Crystal record: Ti6HfSiC4 (P-6m2)

Ti6HfSiC4 was built from Ti6AlSiC4 (P-6m2; itself made from Ti3AlC2 by substitution) by replacing Al by Hf.

The geometry is from r2SCAN (500 eV cutoff) under symmetry constraints. Values from the hybrid HSE06 follow a separate relaxation.

Computing times, on virtual CPUs of a shared AMD EPYC server
Method | k-points | One run
r2SCAN | 13×13×2 | 89 s on 1 CPU
r2SCAN+rVV10+SOC | 13×13×2 | 2.1 min on 2 CPUs
HSE12s | 12×12×2 | 70 s on 8 CPUs
HSE06 | 12×12×2 | 57 s on 8 CPUs
One run is the wall time to compute the 12-atom cell from scratch, at fixed geometry with those k-points, plus any analysis of its bands, orbitals and charges, which differs between methods.

The formation energy's elemental references include diamond-cubic C. The resistivity is only the part that phonons cause in a perfect, ordered crystal, by the Boltzmann equation with harmonic phonons and no thermal expansion. In tests, half of 74 compounds measured 1.1 to 2 times r2SCAN's value, or 1.2 to 2.1 times PBEsol's, in part from their defects. A quarter measured more, carbides often several times as much, and a few about a third less than was computed. Spin-orbit coupling is left out, and can matter with Hf: in tests with Ta, W, Re, Ir and Pt, leaving it out put the resistivity 4 to 36% low. The mean over directions is the inverse of the mean conductivity, and is near a polycrystal's value. HSE06 tends to make a metal's bands too wide and its moments too large, so a GGA is often nearer to measurement.

The crystal is hexagonal (P-6m2). Its primitive cell in extended XYZ format, in Å:
12
Lattice="3.0723 0 0 -1.5362 2.6607 0 0 0 18.8239" pbc="T T T"
C 0 1.774 3.131
C 1.536 0.887 13.121
C 0 1.774 15.693
C 1.536 0.887 5.703
Hf 0 0 9.412
Si 0 0 0
Ti 1.536 0.887 2.03
Ti 0 1.774 12.015
Ti 0 1.774 6.809
Ti 1.536 0.887 16.794
Ti 0 0 4.419
Ti 0 0 14.405

At 0 K, r2SCAN finds no imaginary vibration in a supercell of 600 atoms, though the machine-learned potential PET-MAD-S 1.6 finds it unstable, with imaginary vibration in a supercell of 48 atoms (down to 26i cm⁻¹).

Property | r2SCAN | HSE06
Formation energy (eV/atom) | −0.855 | −0.856
Volume per atom (Å³) | 12.82 | 12.68
Resistivity from phonons at 300 K (mean over directions), in μΩ cm | 34.6 | n/a

It has no band gap in r2SCAN, and the states at the Fermi level are mainly Ti d. It has none in HSE12s or HSE06 either.